Relaxed structures: Zn7S4Se2Te

In Zn7S4Se2Te, one Zn atom in 21 (site 5 of 7) was replaced by Ga, In or Bi. All runs used one cell of 42 atoms, in which the atoms and the lattice relaxed.

Zn7S4Se2Te (R3m), relaxed in r2SCAN:
{"group": "R3m", "cell": {"a": 3.942, "c": 67.641}, "sites": [["S", "3a", 0, 0, 0.0336], ["S", "3a", 0, 0, 0.3219], ["S", "3a", 0, 0, 0.6101], ["S", "3a", 0, 0, 0.7454], ["Se", "3a", 0, 0, 0.1808], ["Se", "3a", 0, 0, 0.8963], ["Te", "3a", 0, 0, 0.4616], ["Zn", "3a", 0, 0, 0.1449], ["Zn", "3a", 0, 0, 0.2873], ["Zn", "3a", 0, 0, 0.4226], ["Zn", "3a", 0, 0, 0.5757], ["Zn", "3a", 0, 0, 0.7108], ["Zn", "3a", 0, 0, 0.8601], ["Zn", "3a", 0, 0, 0.9991]]}

Zn7S4Se2Te (R3m), relaxed in PBEsol:
{"group": "R3m", "cell": {"a": 3.915, "c": 67.249}, "sites": [["S", "3a", 0, 0, 0.2546], ["S", "3a", 0, 0, 0.3898], ["S", "3a", 0, 0, 0.6781], ["S", "3a", 0, 0, 0.9664], ["Se", "3a", 0, 0, 0.1037], ["Se", "3a", 0, 0, 0.8193], ["Te", "3a", 0, 0, 0.5386], ["Zn", "3a", 0, 0, 0.001], ["Zn", "3a", 0, 0, 0.1399], ["Zn", "3a", 0, 0, 0.2892], ["Zn", "3a", 0, 0, 0.4242], ["Zn", "3a", 0, 0, 0.5775], ["Zn", "3a", 0, 0, 0.7127], ["Zn", "3a", 0, 0, 0.8551]]}

Zn7S4Se2Te (R3m), relaxed in r2SCAN+D4:
{"group": "R3m", "cell": {"a": 3.926, "c": 67.381}, "sites": [["S", "3a", 0, 0, 0.2546], ["S", "3a", 0, 0, 0.3898], ["S", "3a", 0, 0, 0.6781], ["S", "3a", 0, 0, 0.9664], ["Se", "3a", 0, 0, 0.1037], ["Se", "3a", 0, 0, 0.8192], ["Te", "3a", 0, 0, 0.5385], ["Zn", "3a", 0, 0, 0.0009], ["Zn", "3a", 0, 0, 0.1399], ["Zn", "3a", 0, 0, 0.2892], ["Zn", "3a", 0, 0, 0.4243], ["Zn", "3a", 0, 0, 0.5774], ["Zn", "3a", 0, 0, 0.7127], ["Zn", "3a", 0, 0, 0.8551]]}

Ga substituting for Zn (site 5 of 7) in Zn7S4Se2Te (R3m), 1 in 21, relaxed in r2SCAN:
42
Lattice="0.0036 6.8393 0.0024 5.9248 -3.4166 0.0024 -1.9898 -1.1488 -22.6932" pbc="T T T"
Zn 1.958 -1.149 -22.645
Zn -0.016 2.269 -22.637
Zn 3.934 2.272 -22.635
S -0.016 -0.012 -21.933
S 3.93 -0.01 -21.931
S 1.959 3.413 -21.93
Zn -0.014 -0.015 -19.594
Zn 3.924 -0.013 -19.593
Zn 1.958 3.416 -19.592
S 3.941 -2.297 -18.882
S 1.955 1.143 -18.882
S -0.032 4.54 -18.885
Zn 3.949 -2.302 -16.553
Zn 1.955 1.152 -16.553
Zn -0.043 4.533 -16.558
Se 1.948 -1.154 -15.778
Se -0.021 2.267 -15.635
Se 3.93 2.269 -15.632
Ga 1.988 -1.131 -13.186
Zn 0.002 2.276 -13.18
Zn 3.949 2.284 -13.178
Se -0.07 0.033 -12.24
Se 4.032 0.049 -12.226
Se 1.971 3.344 -12.237
Zn -0.011 0.01 -9.805
Zn 3.976 0.016 -9.794
Zn 1.981 3.406 -9.803
Te 3.943 -2.271 -8.687
Te 1.978 1.131 -8.687
Te 0.019 4.569 -8.68
Zn 3.949 -2.275 -6.042
Zn 1.979 1.139 -6.042
Zn 0.009 4.563 -6.037
S 1.977 -1.138 -5.329
S 0.003 2.28 -5.339
S 3.953 2.283 -5.337
Zn 1.975 -1.139 -2.988
Zn 0.002 2.279 -2.996
Zn 3.952 2.283 -2.993
S -0.002 0 -2.287
S 3.951 0.002 -2.29
S 1.976 3.419 -2.284

Ga substituting for Zn (site 5 of 7) in Zn7S4Se2Te (R3m), 1 in 21, relaxed in PBEsol:
42
Lattice="0.0051 6.795 0.0025 5.8872 -3.3931 0.0025 -1.9785 -1.1423 -22.5514" pbc="T T T"
Zn 1.946 -1.14 -22.501
Zn -0.015 2.255 -22.494
Zn 3.911 2.259 -22.492
S -0.016 -0.012 -21.797
S 3.906 -0.009 -21.795
S 1.948 3.391 -21.795
Zn -0.013 -0.014 -19.473
Zn 3.902 -0.011 -19.472
Zn 1.947 3.395 -19.47
S 3.914 -2.279 -18.765
S 1.944 1.133 -18.765
S -0.027 4.512 -18.769
Zn 3.923 -2.283 -16.455
Zn 1.944 1.143 -16.455
Zn -0.038 4.506 -16.458
Se 1.937 -1.146 -15.65
Se -0.019 2.252 -15.546
Se 3.907 2.256 -15.543
Ga 1.972 -1.125 -13.091
Zn -0.001 2.257 -13.113
Zn 3.921 2.27 -13.11
Se -0.074 0.028 -12.17
Se 4.001 0.046 -12.159
Se 1.953 3.321 -12.167
Zn -0.01 0.008 -9.745
Zn 3.948 0.016 -9.735
Zn 1.968 3.386 -9.742
Te 3.916 -2.256 -8.627
Te 1.965 1.124 -8.627
Te 0.018 4.538 -8.619
Zn 3.924 -2.259 -5.995
Zn 1.967 1.132 -5.995
Zn 0.009 4.533 -5.989
S 1.964 -1.13 -5.295
S 0.003 2.265 -5.306
S 3.929 2.269 -5.303
Zn 1.963 -1.131 -2.965
Zn 0.003 2.265 -2.972
Zn 3.929 2.27 -2.97
S -0.002 0 -2.274
S 3.927 0.003 -2.276
S 1.965 3.398 -2.271

Ga substituting for Zn (site 5 of 7) in Zn7S4Se2Te (R3m), 1 in 21, relaxed in r2SCAN+D4:
42
Lattice="0.0034 6.811 0.0022 5.9002 -3.4026 0.0022 -1.9803 -1.1434 -22.6089" pbc="T T T"
Zn 1.951 -1.143 -22.561
Zn -0.015 2.261 -22.552
Zn 3.919 2.264 -22.55
S -0.014 -0.012 -21.853
S 3.915 -0.01 -21.851
S 1.952 3.4 -21.851
Zn -0.011 -0.014 -19.522
Zn 3.909 -0.013 -19.521
Zn 1.951 3.405 -19.52
S 3.927 -2.286 -18.814
S 1.949 1.14 -18.814
S -0.03 4.522 -18.818
Zn 3.936 -2.292 -16.495
Zn 1.948 1.15 -16.495
Zn -0.042 4.515 -16.499
Se 1.943 -1.148 -15.723
Se -0.019 2.259 -15.577
Se 3.916 2.261 -15.575
Ga 1.979 -1.127 -13.143
Zn 0.002 2.266 -13.132
Zn 3.933 2.275 -13.13
Se -0.067 0.031 -12.195
Se 4.011 0.046 -12.182
Se 1.963 3.333 -12.192
Zn -0.01 0.009 -9.769
Zn 3.958 0.015 -9.758
Zn 1.972 3.393 -9.767
Te 3.926 -2.262 -8.65
Te 1.97 1.127 -8.65
Te 0.018 4.55 -8.643
Zn 3.932 -2.265 -6.016
Zn 1.97 1.134 -6.016
Zn 0.008 4.544 -6.011
S 1.968 -1.133 -5.307
S 0.002 2.27 -5.318
S 3.936 2.273 -5.316
Zn 1.966 -1.134 -2.975
Zn 0.002 2.269 -2.983
Zn 3.935 2.274 -2.981
S -0.002 0 -2.278
S 3.935 0.002 -2.282
S 1.968 3.405 -2.276

In substituting for Zn (site 5 of 7) in Zn7S4Se2Te (R3m), 1 in 21, relaxed in r2SCAN:
42
Lattice="0.0065 6.8545 0.0076 5.9394 -3.4216 0.0076 -2.0255 -1.1694 -22.8074" pbc="T T T"
Zn 1.927 -1.171 -22.768
Zn -0.051 2.253 -22.754
Zn 3.91 2.258 -22.746
S -0.051 -0.036 -22.058
S 3.9 -0.032 -22.052
S 1.928 3.403 -22.05
Zn -0.047 -0.041 -19.719
Zn 3.888 -0.039 -19.715
Zn 1.925 3.409 -19.711
S 3.923 -2.331 -19.006
S 1.92 1.137 -19.006
S -0.086 4.518 -19.014
Zn 3.943 -2.349 -16.675
Zn 1.915 1.164 -16.675
Zn -0.122 4.496 -16.686
Se 1.899 -1.187 -16.061
Se -0.065 2.247 -15.706
Se 3.897 2.249 -15.699
In 2.03 -1.112 -13.33
Zn -0.004 2.276 -13.231
Zn 3.953 2.288 -13.223
Se -0.14 0.065 -12.246
Se 4.139 0.106 -12.185
Se 1.971 3.276 -12.238
Zn -0.016 0.015 -9.809
Zn 4.004 0.028 -9.757
Zn 1.989 3.408 -9.802
Te 3.949 -2.276 -8.687
Te 1.981 1.132 -8.687
Te 0.038 4.589 -8.669
Zn 3.959 -2.278 -6.04
Zn 1.984 1.142 -6.04
Zn 0.017 4.577 -6.028
S 1.984 -1.138 -5.328
S 0.003 2.285 -5.344
S 3.965 2.289 -5.336
Zn 1.978 -1.142 -2.989
Zn 0.001 2.282 -3
Zn 3.961 2.289 -2.992
S -0.006 -0.003 -2.295
S 3.959 0.002 -2.297
S 1.979 3.425 -2.288

In substituting for Zn (site 5 of 7) in Zn7S4Se2Te (R3m), 1 in 21, relaxed in PBEsol:
42
Lattice="0.0061 6.8107 0.0048 5.9013 -3.4001 0.0048 -1.9966 -1.1527 -22.6715" pbc="T T T"
Zn 1.936 -1.151 -22.634
Zn -0.03 2.251 -22.62
Zn 3.906 2.256 -22.616
S -0.029 -0.023 -21.93
S 3.898 -0.019 -21.926
S 1.937 3.393 -21.925
Zn -0.024 -0.027 -19.605
Zn 3.889 -0.024 -19.602
Zn 1.936 3.4 -19.6
S 3.918 -2.3 -18.899
S 1.932 1.14 -18.899
S -0.056 4.506 -18.904
Zn 3.943 -2.317 -16.586
Zn 1.93 1.17 -16.586
Zn -0.091 4.486 -16.592
Se 1.919 -1.161 -15.93
Se -0.039 2.246 -15.626
Se 3.897 2.25 -15.621
In 1.996 -1.117 -13.232
Zn -0.006 2.259 -13.175
Zn 3.925 2.272 -13.17
Se -0.147 0.066 -12.173
Se 1.955 3.247 -12.168
Se 4.097 0.096 -12.135
Zn -0.019 0.013 -9.748
Zn 3.969 0.023 -9.714
Zn 1.973 3.384 -9.743
Te 3.919 -2.262 -8.629
Te 1.966 1.122 -8.629
Te 0.029 4.555 -8.618
Zn 3.933 -2.263 -5.996
Zn 1.972 1.134 -5.996
Zn 0.014 4.546 -5.988
S 1.97 -1.132 -5.297
S 0.003 2.27 -5.313
S 3.939 2.274 -5.309
Zn 1.967 -1.133 -2.968
Zn 0.003 2.269 -2.98
Zn 3.938 2.276 -2.975
S -0.003 -0.001 -2.282
S 3.936 0.003 -2.287
S 1.969 3.404 -2.277

In substituting for Zn (site 5 of 7) in Zn7S4Se2Te (R3m), 1 in 21, relaxed in r2SCAN+D4:
42
Lattice="0.0065 6.8267 0.0076 5.9154 -3.4077 0.0076 -2.0178 -1.165 -22.7265" pbc="T T T"
Zn 1.918 -1.167 -22.687
Zn -0.052 2.243 -22.671
Zn 3.893 2.249 -22.664
S -0.051 -0.036 -21.981
S 3.883 -0.033 -21.975
S 1.919 3.389 -21.973
Zn -0.046 -0.043 -19.65
Zn 3.868 -0.041 -19.646
Zn 1.916 3.397 -19.642
S -0.088 4.498 -18.951
S 3.907 -2.323 -18.942
S 1.911 1.133 -18.942
Zn 3.928 -2.343 -16.619
Zn 1.905 1.161 -16.619
Zn -0.128 4.475 -16.631
Se 1.889 -1.184 -16.012
Se -0.068 2.236 -15.651
Se 3.879 2.238 -15.644
In 2.027 -1.104 -13.288
Zn -0.003 2.268 -13.187
Zn 3.938 2.278 -13.18
Se -0.138 0.066 -12.205
Se 1.964 3.263 -12.197
Se 4.129 0.109 -12.137
Zn -0.014 0.014 -9.777
Zn 1.981 3.397 -9.77
Zn 3.987 0.028 -9.717
Te 3.934 -2.269 -8.652
Te 1.971 1.129 -8.652
Te 0.04 4.571 -8.633
Zn 3.943 -2.269 -6.014
Zn 1.977 1.138 -6.014
Zn 0.017 4.558 -6.001
S 1.977 -1.133 -5.306
S 0.003 2.276 -5.323
S 3.949 2.28 -5.315
Zn 1.97 -1.137 -2.974
Zn 0.001 2.272 -2.987
Zn 3.945 2.28 -2.979
S -0.006 -0.003 -2.286
S 3.943 0.002 -2.289
S 1.971 3.411 -2.279

Bi substituting for Zn (site 5 of 7) in Zn7S4Se2Te (R3m), 1 in 21, relaxed in r2SCAN:
42
Lattice="-0.0126 6.8713 -0.0102 5.9444 -3.4465 -0.0102 -1.9184 -1.1076 -22.8312" pbc="T T T"
Zn -1.89 -1.09 -22.787
Zn 2.07 -1.098 -22.816
Zn 0.084 2.34 -22.797
S 0.099 0.049 -22.1
S 4.045 0.043 -22.111
S 2.065 3.493 -22.11
Zn 0.114 0.05 -19.76
Zn 4.044 0.042 -19.771
Zn 2.073 3.506 -19.771
S 4.094 -2.253 -19.066
S 2.082 1.233 -19.066
S 0.068 4.625 -19.069
Zn 4.15 -2.263 -16.731
Zn 2.101 1.286 -16.731
Zn 0.071 4.626 -16.735
Se 2.132 -1.062 -16.139
Se 0.124 2.357 -15.754
Se 4.076 2.361 -15.765
Bi 1.377 -1.498 -13.398
Zn 4.068 2.211 -13.274
Zn -0.009 2.425 -13.263
Se 3.923 -0.028 -12.415
Se -0.304 0.257 -12.104
Se 2.044 3.04 -12.114
Zn 3.967 -0.003 -9.985
Zn -0.02 0.035 -9.696
Zn 1.994 3.397 -9.706
Te 3.951 -2.225 -8.668
Te 2.035 1.095 -8.668
Te -0.034 4.566 -8.734
Zn -0.01 4.58 -6.079
Zn 3.962 -2.278 -6.038
Zn 1.994 1.131 -6.038
S 3.969 2.295 -5.36
S 1.977 -1.151 -5.334
S 0.014 2.297 -5.35
Zn 1.992 -1.143 -2.997
Zn 0.017 2.303 -3.008
Zn 3.976 2.296 -3.019
S 0.021 0.016 -2.296
S 3.98 0.005 -2.322
S 1.997 3.442 -2.306

Bi substituting for Zn (site 5 of 7) in Zn7S4Se2Te (R3m), 1 in 21, relaxed in PBEsol:
42
Lattice="-0.012 6.8199 -0.0123 5.9002 -3.4203 -0.0123 -1.8917 -1.0922 -22.6936" pbc="T T T"
Zn 2.069 -1.081 -22.681
Zn 0.098 2.331 -22.661
Zn -1.861 -1.073 -22.649
S 0.113 0.058 -21.968
S 4.03 0.051 -21.982
S 2.065 3.475 -21.981
Zn 4.031 0.051 -19.655
Zn 2.074 3.488 -19.655
Zn 0.129 0.059 -19.642
S 4.077 -2.225 -18.953
S 2.083 1.23 -18.953
S 0.087 4.602 -18.96
Zn 4.136 -2.234 -16.635
Zn 2.104 1.286 -16.635
Zn 0.094 4.606 -16.643
Se 2.136 -1.043 -16.014
Se 0.143 2.354 -15.666
Se 4.069 2.353 -15.679
Bi 1.349 -1.497 -13.302
Zn 4.063 2.189 -13.212
Zn -0.002 2.431 -13.2
Se 3.862 -0.046 -12.369
Se -0.313 0.281 -12.022
Se 2.045 2.995 -12.034
Zn 3.934 -0.004 -9.953
Zn -0.017 0.036 -9.632
Zn 1.981 3.374 -9.644
Te -0.043 4.526 -8.682
Te 3.924 -2.196 -8.611
Te 2.031 1.083 -8.611
Zn 3.931 -2.261 -5.998
Zn 1.978 1.121 -5.998
Zn -0.012 4.544 -6.043
S 1.959 -1.144 -5.303
S 0.014 2.279 -5.32
S 3.939 2.279 -5.332
Zn 1.977 -1.134 -2.978
Zn 0.018 2.286 -2.99
Zn 3.947 2.279 -3.002
S 0.021 0.017 -2.282
S 3.951 0.006 -2.312
S 1.984 3.417 -2.294

Bi substituting for Zn (site 5 of 7) in Zn7S4Se2Te (R3m), 1 in 21, relaxed in r2SCAN+D4:
42
Lattice="-0.0125 6.8425 -0.0106 5.9195 -3.4321 -0.0106 -1.9079 -1.1015 -22.7454" pbc="T T T"
Zn -1.878 -1.083 -22.7
Zn 2.065 -1.091 -22.731
Zn 0.088 2.333 -22.71
S 4.032 0.045 -22.03
S 0.103 0.052 -22.018
S 2.061 3.481 -22.029
Zn 4.033 0.045 -19.698
Zn 0.121 0.053 -19.687
Zn 2.071 3.496 -19.697
S 4.084 -2.24 -18.997
S 2.08 1.232 -18.997
S 0.075 4.61 -19
Zn 4.141 -2.249 -16.671
Zn 2.1 1.286 -16.671
Zn 0.079 4.612 -16.674
Se 2.133 -1.052 -16.073
Se 0.132 2.351 -15.697
Se 4.067 2.357 -15.708
Bi 1.36 -1.498 -13.348
Zn 4.05 2.201 -13.229
Zn -0.011 2.414 -13.218
Se 3.898 -0.033 -12.379
Se -0.307 0.259 -12.054
Se 2.035 3.022 -12.065
Zn 3.946 -0.005 -9.958
Zn -0.02 0.034 -9.656
Zn 1.985 3.384 -9.666
Te -0.039 4.544 -8.699
Te 3.934 -2.213 -8.631
Te 2.028 1.089 -8.631
Zn -0.014 4.559 -6.056
Zn 3.942 -2.27 -6.012
Zn 1.982 1.124 -6.012
S 1.965 -1.149 -5.313
S 0.011 2.285 -5.329
S 3.95 2.285 -5.34
Zn 1.981 -1.139 -2.983
Zn 0.016 2.293 -2.996
Zn 3.958 2.285 -3.006
S 0.019 0.016 -2.287
S 3.962 0.004 -2.315
S 1.988 3.427 -2.298
